Relaxed structures: CaPt2O4

In CaPt2O4, one Pt atom in 8 was replaced by Cu, Sb or Pb. All runs used one cell of 28 atoms, in which the atoms and the lattice relaxed.

CaPt2O4 (P42/mmc), relaxed in r2SCAN+rVV10:
{"group": "P4_2/mmc", "cell": {"a": 5.653, "c": 5.662}, "sites": [["Ca", "2d", 0, 0.5, 0.5], ["O", "8n", 0.2447, 0.2447, 0.25], ["Pt", "4l", 0, 0.2434, 0]]}

CaPt2O4 (P42/mmc), relaxed in HSE03:
{"group": "P4_2/mmc", "cell": {"a": 5.734, "c": 5.656}, "sites": [["Ca", "2d", 0, 0.5, 0.5], ["O", "8n", 0.2391, 0.2391, 0.25], ["Pt", "4l", 0, 0.2372, 0]]}

CaPt2O4 (P42/mmc), relaxed in HSE06:
{"group": "P4_2/mmc", "cell": {"a": 5.73, "c": 5.653}, "sites": [["Ca", "2d", 0, 0.5, 0.5], ["O", "8n", 0.2392, 0.2392, 0.25], ["Pt", "4l", 0, 0.2366, 0]]}

Cu substituting for Pt in CaPt2O4 (P42/mmc), 1 in 8, relaxed in r2SCAN:
{"group": "Fmm2", "cell": {"a": 11.232, "b": 11.388, "c": 11.549}, "sites": [["Ca", "8c", 0, 0.2489, 0.0048], ["Ca", "8d", 0.2429, 0, 0.2486], ["Cu", "4a", 0, 0, 0.1079], ["O", "16e", 0.1173, 0.1158, 0.1156], ["O", "16e", 0.125, 0.1216, 0.3829], ["O", "16e", 0.1258, 0.1206, 0.8768], ["O", "16e", 0.1281, 0.1212, 0.6232], ["Pt", "4a", 0, 0, 0.3915], ["Pt", "4a", 0, 0, 0.6241], ["Pt", "4a", 0, 0, 0.872], ["Pt", "16e", 0.2477, 0.1188, 0.0009]]}

Cu substituting for Pt in CaPt2O4 (P42/mmc), 1 in 8, relaxed in PBEsol:
{"group": "Fmm2", "cell": {"a": 11.195, "b": 11.303, "c": 11.496}, "sites": [["Ca", "8c", 0, 0.2489, 0.0048], ["Ca", "8d", 0.2429, 0, 0.2485], ["Cu", "4a", 0, 0, 0.1082], ["O", "16e", 0.1184, 0.117, 0.116], ["O", "16e", 0.1252, 0.1223, 0.382], ["O", "16e", 0.1259, 0.1212, 0.8769], ["O", "16e", 0.1278, 0.1217, 0.6236], ["Pt", "4a", 0, 0, 0.3897], ["Pt", "4a", 0, 0, 0.6248], ["Pt", "4a", 0, 0, 0.8731], ["Pt", "16e", 0.2481, 0.1194, 0.0009]]}

Cu substituting for Pt in CaPt2O4 (P42/mmc), 1 in 8, relaxed in r2SCAN+rVV10:
{"group": "Fmm2", "cell": {"a": 11.215, "b": 11.286, "c": 11.429}, "sites": [["Ca", "8c", 0, 0.249, 0.0045], ["Ca", "8d", 0.2431, 0, 0.2487], ["Cu", "4a", 0, 0, 0.1093], ["O", "16e", 0.1173, 0.1167, 0.1169], ["O", "16e", 0.1251, 0.1228, 0.3817], ["O", "16e", 0.1258, 0.1218, 0.8758], ["O", "16e", 0.1279, 0.1224, 0.6242], ["Pt", "4a", 0, 0, 0.3902], ["Pt", "4a", 0, 0, 0.6252], ["Pt", "4a", 0, 0, 0.8711], ["Pt", "16e", 0.2477, 0.1198, 0.0009]]}

Cu substituting for Pt in CaPt2O4 (P42/mmc), 1 in 8, relaxed in HSE03:
{"group": "Fmm2", "cell": {"a": 11.205, "b": 11.421, "c": 11.685}, "sites": [["Ca", "8c", 0, 0.2493, 0.0078], ["Ca", "8d", 0.2428, 0, 0.2479], ["Cu", "4a", 0, 0, 0.1083], ["O", "16e", 0.116, 0.1145, 0.1149], ["O", "16e", 0.1251, 0.1203, 0.3865], ["O", "16e", 0.1256, 0.1175, 0.8759], ["O", "16e", 0.1292, 0.1193, 0.6199], ["Pt", "4a", 0, 0, 0.3991], ["Pt", "4a", 0, 0, 0.618], ["Pt", "4a", 0, 0, 0.8722], ["Pt", "16e", 0.2458, 0.1164, 0.0005]]}

Cu substituting for Pt in CaPt2O4 (P42/mmc), 1 in 8, relaxed in HSE06:
{"group": "Fmm2", "cell": {"a": 11.192, "b": 11.412, "c": 11.741}, "sites": [["Ca", "8c", 0, 0.2499, 0.5103], ["Ca", "8d", 0.2421, 0, 0.2473], ["Cu", "4a", 0, 0, 0.1089], ["O", "16e", 0.1156, 0.1144, 0.1153], ["O", "16e", 0.125, 0.1164, 0.8752], ["O", "16e", 0.1251, 0.1209, 0.3872], ["O", "16e", 0.1298, 0.119, 0.6188], ["Pt", "4a", 0, 0, 0.4007], ["Pt", "4a", 0, 0, 0.6153], ["Pt", "4a", 0, 0, 0.8731], ["Pt", "16e", 0.2449, 0.1163, 0.0002]]}

Sb substituting for Pt in CaPt2O4 (P42/mmc), 1 in 8, relaxed in r2SCAN:
{"group": "Fmm2", "cell": {"a": 11.362, "b": 11.456, "c": 11.587}, "sites": [["Ca", "8c", 0, 0.2477, 0.4949], ["Ca", "8d", 0.2413, 0, 0.7522], ["O", "16e", 0.1226, 0.1224, 0.1207], ["O", "16e", 0.1241, 0.1194, 0.6184], ["O", "16e", 0.1243, 0.1192, 0.8821], ["O", "16e", 0.1269, 0.1228, 0.3766], ["Pt", "4a", 0, 0, 0.3752], ["Pt", "4a", 0, 0, 0.6141], ["Pt", "4a", 0, 0, 0.8888], ["Pt", "16e", 0.2487, 0.12, 0.4992], ["Sb", "4a", 0, 0, 0.1399]]}

Sb substituting for Pt in CaPt2O4 (P42/mmc), 1 in 8, relaxed in PBEsol:
{"group": "Fmm2", "cell": {"a": 11.339, "b": 11.403, "c": 11.497}, "sites": [["Ca", "8c", 0, 0.2474, 0.4948], ["Ca", "8d", 0.2414, 0, 0.7521], ["O", "16e", 0.124, 0.1201, 0.619], ["O", "16e", 0.124, 0.1246, 0.1211], ["O", "16e", 0.1243, 0.1198, 0.8817], ["O", "16e", 0.1269, 0.1229, 0.3761], ["Pt", "4a", 0, 0, 0.3759], ["Pt", "4a", 0, 0, 0.6147], ["Pt", "4a", 0, 0, 0.8887], ["Pt", "16e", 0.2486, 0.1204, 0.4993], ["Sb", "4a", 0, 0, 0.1383]]}

Sb substituting for Pt in CaPt2O4 (P42/mmc), 1 in 8, relaxed in r2SCAN+rVV10:
{"group": "Fmm2", "cell": {"a": 11.345, "b": 11.354, "c": 11.487}, "sites": [["Ca", "8c", 0, 0.2476, 0.495], ["Ca", "8d", 0.242, 0, 0.752], ["O", "16e", 0.1228, 0.1235, 0.1215], ["O", "16e", 0.1241, 0.1205, 0.6196], ["O", "16e", 0.1244, 0.1202, 0.8811], ["O", "16e", 0.1269, 0.1238, 0.3757], ["Pt", "4a", 0, 0, 0.375], ["Pt", "4a", 0, 0, 0.6157], ["Pt", "4a", 0, 0, 0.8877], ["Pt", "16e", 0.2487, 0.121, 0.4993], ["Sb", "4a", 0, 0, 0.1394]]}

Sb substituting for Pt in CaPt2O4 (P42/mmc), 1 in 8, relaxed in HSE03:
{"group": "Fmm2", "cell": {"a": 11.317, "b": 11.434, "c": 11.725}, "sites": [["Ca", "8c", 0, 0.2482, 0.4938], ["Ca", "8d", 0.2409, 0, 0.7529], ["O", "16e", 0.1215, 0.1207, 0.1194], ["O", "16e", 0.1243, 0.117, 0.6163], ["O", "16e", 0.1244, 0.1169, 0.883], ["O", "16e", 0.1274, 0.1222, 0.3783], ["Pt", "4a", 0, 0, 0.3764], ["Pt", "4a", 0, 0, 0.6106], ["Pt", "4a", 0, 0, 0.889], ["Pt", "16e", 0.2494, 0.1184, 0.4993], ["Sb", "4a", 0, 0, 0.1456]]}

Sb substituting for Pt in CaPt2O4 (P42/mmc), 1 in 8, relaxed in HSE06:
{"group": "Fmm2", "cell": {"a": 11.305, "b": 11.414, "c": 11.736}, "sites": [["Ca", "8c", 0, 0.2482, 0.4937], ["Ca", "8d", 0.2411, 0, 0.7529], ["O", "16e", 0.1214, 0.1207, 0.1194], ["O", "16e", 0.1242, 0.1168, 0.6163], ["O", "16e", 0.1243, 0.1167, 0.883], ["O", "16e", 0.1275, 0.1224, 0.3783], ["Pt", "4a", 0, 0, 0.3763], ["Pt", "4a", 0, 0, 0.6103], ["Pt", "4a", 0, 0, 0.8891], ["Pt", "16e", 0.2495, 0.1185, 0.4993], ["Sb", "4a", 0, 0, 0.1462]]}

Pb substituting for Pt in CaPt2O4 (P42/mmc), 1 in 8, relaxed in r2SCAN:
{"group": "Fmm2", "cell": {"a": 11.434, "b": 11.439, "c": 11.756}, "sites": [["Ca", "8c", 0, 0.2398, 0.2495], ["Ca", "8d", 0.2489, 0, 0.5027], ["O", "16e", 0.1189, 0.1245, 0.1163], ["O", "16e", 0.1192, 0.1237, 0.3839], ["O", "16e", 0.1212, 0.1264, 0.6226], ["O", "16e", 0.1312, 0.1333, 0.8814], ["Pb", "4a", 0, 0, 0.8529], ["Pt", "4a", 0, 0, 0.1119], ["Pt", "4a", 0, 0, 0.3866], ["Pt", "4a", 0, 0, 0.6205], ["Pt", "16e", 0.1211, 0.2476, 0.5018]]}

Pb substituting for Pt in CaPt2O4 (P42/mmc), 1 in 8, relaxed in PBEsol:
{"group": "Fmm2", "cell": {"a": 11.367, "b": 11.419, "c": 11.666}, "sites": [["Ca", "8c", 0, 0.2397, 0.2497], ["Ca", "8d", 0.2487, 0, 0.5028], ["O", "16e", 0.1195, 0.1246, 0.1167], ["O", "16e", 0.12, 0.1236, 0.3833], ["O", "16e", 0.1213, 0.1266, 0.623], ["O", "16e", 0.1329, 0.1344, 0.8808], ["Pb", "4a", 0, 0, 0.8546], ["Pt", "4a", 0, 0, 0.1119], ["Pt", "4a", 0, 0, 0.386], ["Pt", "4a", 0, 0, 0.6201], ["Pt", "16e", 0.1215, 0.2475, 0.5018]]}

Pb substituting for Pt in CaPt2O4 (P42/mmc), 1 in 8, relaxed in r2SCAN+rVV10:
{"group": "Fmm2", "cell": {"a": 11.327, "b": 11.424, "c": 11.643}, "sites": [["Ca", "8c", 0, 0.2408, 0.2496], ["Ca", "8d", 0.2487, 0, 0.5032], ["O", "16e", 0.12, 0.1247, 0.1174], ["O", "16e", 0.1203, 0.1237, 0.3825], ["O", "16e", 0.1221, 0.1264, 0.6236], ["O", "16e", 0.1323, 0.1335, 0.8801], ["Pb", "4a", 0, 0, 0.8544], ["Pt", "4a", 0, 0, 0.1129], ["Pt", "4a", 0, 0, 0.3848], ["Pt", "4a", 0, 0, 0.6209], ["Pt", "16e", 0.1222, 0.2475, 0.5017]]}

Pb substituting for Pt in CaPt2O4 (P42/mmc), 1 in 8, relaxed in HSE03:
{"group": "Fmm2", "cell": {"a": 11.374, "b": 11.451, "c": 11.871}, "sites": [["Ca", "8c", 0, 0.2493, 0.4975], ["Ca", "8d", 0.2402, 0, 0.751], ["O", "16e", 0.1236, 0.117, 0.6144], ["O", "16e", 0.1247, 0.1164, 0.8851], ["O", "16e", 0.126, 0.1205, 0.3786], ["O", "16e", 0.1316, 0.129, 0.1171], ["Pb", "4a", 0, 0, 0.1489], ["Pt", "4a", 0, 0, 0.3794], ["Pt", "4a", 0, 0, 0.6112], ["Pt", "4a", 0, 0, 0.8897], ["Pt", "16e", 0.2476, 0.1191, 0.4982]]}

Pb substituting for Pt in CaPt2O4 (P42/mmc), 1 in 8, relaxed in HSE06:
{"group": "Fmm2", "cell": {"a": 11.356, "b": 11.422, "c": 11.895}, "sites": [["Ca", "8c", 0, 0.2494, 0.4982], ["Ca", "8d", 0.2409, 0, 0.751], ["O", "16e", 0.1238, 0.1168, 0.6144], ["O", "16e", 0.1247, 0.116, 0.8849], ["O", "16e", 0.126, 0.1208, 0.3785], ["O", "16e", 0.131, 0.1291, 0.117], ["Pb", "4a", 0, 0, 0.1497], ["Pt", "4a", 0, 0, 0.3793], ["Pt", "4a", 0, 0, 0.6109], ["Pt", "4a", 0, 0, 0.8898], ["Pt", "16e", 0.2477, 0.1192, 0.4983]]}
